Relaxed structures: SrCaAg

Films of SrCaAg with (110) faces were cut to different thicknesses. Each has the bulk's composition, and bare surfaces. Indices refer to the conventional cell of the ordered crystal (C2/m). The in-plane lattice was held at the bulk's, and all atoms relaxed.

SrCaAg (C2/m), relaxed in PBEsol:
{"group": "C2/m", "cell": {"a": 12.78, "b": 4.359, "c": 8.799, "beta": 124.75}, "sites": [["Ag", "4i", 0.1271, 0.5, 0.6734], ["Ca", "4i", 0.1786, 0.5, 0.0807], ["Sr", "4i", 0.0797, 0, 0.3589]]}

The (110) surface of SrCaAg (C2/m), 4.0 Å film, relaxed in PBEsol:
6
Lattice="6.7515 0 0 -2.0042 7.409 0 0 0 16.3847" pbc="T T F"
Sr 4.15 4.766 6.605
Ca 4.279 0.706 7.6
Ag 0.913 5.302 7.796
Ag 2.427 3.008 8.589
Ca 1.065 0.196 8.784
Sr -0.81 3.545 9.78

The (110) surface of SrCaAg (C2/m), 8.1 Å film, relaxed in PBEsol:
12
Lattice="6.7515 0 0 -2.0042 7.409 0 0 0 20.4107" pbc="T T F"
Sr 4.135 4.794 6.681
Ca 4.187 0.794 7.543
Ag 0.969 5.312 7.751
Ag 2.4 2.981 8.67
Ca 1.002 0.042 8.994
Sr -0.658 3.504 9.929
Sr 2.591 5.708 10.482
Ca 2.935 1.761 11.416
Ag -0.467 6.231 11.741
Ag 0.964 3.9 12.66
Ca -0.25 1.009 12.867
Sr 4.549 4.418 13.73

The (110) surface of SrCaAg (C2/m), 8.1 Å film, relaxed in r2SCAN:
12
Lattice="6.9734 0.0203 0 -2.0478 7.5051 0 0 0 20.4107" pbc="T T F"
Sr 4.191 4.854 6.637
Ca 4.304 0.82 7.561
Ag 1.017 5.398 7.739
Ag 2.432 3.008 8.647
Ca 1.016 0.036 8.982
Sr -0.654 3.57 9.912
Sr 2.678 5.776 10.498
Ca 3.056 1.804 11.429
Ag -0.408 6.337 11.763
Ag 1.007 3.947 12.672
Ca -0.232 1.02 12.85
Sr 4.807 4.512 13.773

The (110) surface of SrCaAg (C2/m), 12.1 Å film, relaxed in PBEsol:
18
Lattice="6.7515 0 0 -2.0042 7.409 0 0 0 24.4368" pbc="T T F"
Sr 4.136 4.796 6.663
Ca 4.189 0.781 7.527
Ag 0.975 5.306 7.756
Ag 2.442 2.981 8.691
Ca 1.013 0.046 8.97
Sr -0.666 3.48 9.884
Sr 2.593 5.706 10.496
Ca 2.872 1.797 11.489
Ag -0.448 6.229 11.718
Ag 0.973 3.885 12.719
Ca 6.41 0.908 12.947
Sr 4.684 4.408 13.941
Sr 1.191 6.634 14.553
Ca 1.517 2.659 15.466
Ag -1.916 7.133 15.746
Ag -0.45 4.808 16.681
Ca 5.092 1.924 16.91
Sr 3.141 5.319 17.774

The (110) surface of SrCaAg (C2/m), 16.1 Å film, relaxed in PBEsol:
24
Lattice="6.7515 0 0 -2.0042 7.409 0 0 0 28.4628" pbc="T T F"
Sr 4.15 4.785 6.659
Ca 4.206 0.781 7.524
Ag 0.987 5.295 7.752
Ag 2.443 2.975 8.685
Ca 1.025 0.042 8.964
Sr -0.655 3.477 9.89
Sr 2.604 5.704 10.49
Ca 2.879 1.791 11.479
Ag -0.433 6.222 11.716
Ag 0.994 3.884 12.736
Ca 6.426 0.91 12.925
Sr 4.679 4.383 13.9
Sr 1.19 6.632 14.563
Ca 1.448 2.697 15.538
Ag -1.876 7.131 15.727
Ag -0.449 4.794 16.747
Ca 4.995 1.816 16.984
Sr 3.266 5.312 17.973
Sr 1.778 0.13 18.573
Ca 0.097 3.564 19.499
Ag 5.431 0.632 19.778
Ag 4.883 5.721 20.711
Ca 3.668 2.826 20.939
Sr 1.719 6.231 21.804

The (110) surface of SrCaAg (C2/m), 16.1 Å film, relaxed in r2SCAN:
24
Lattice="6.9734 0.0203 0 -2.0478 7.5051 0 0 0 28.4628" pbc="T T F"
Sr 4.125 4.847 6.581
Ca 4.235 0.814 7.51
Ag 0.957 5.391 7.706
Ag 2.392 3.009 8.628
Ca 0.956 0.04 8.917
Sr -0.719 3.544 9.846
Sr 2.623 5.777 10.468
Ca 2.926 1.836 11.451
Ag -0.452 6.323 11.701
Ag 0.976 3.928 12.714
Ca 6.61 0.938 12.918
Sr 4.86 4.472 13.907
Sr 1.235 6.713 14.556
Ca 1.534 2.742 15.545
Ag -1.854 7.237 15.749
Ag -0.426 4.842 16.762
Ca 5.218 1.844 17.012
Sr 3.473 5.409 17.995
Sr 1.889 0.116 18.617
Ca 0.214 3.62 19.546
Ag 5.751 0.671 19.835
Ag 5.139 5.794 20.756
Ca 3.908 2.866 20.953
Sr 1.971 6.338 21.882
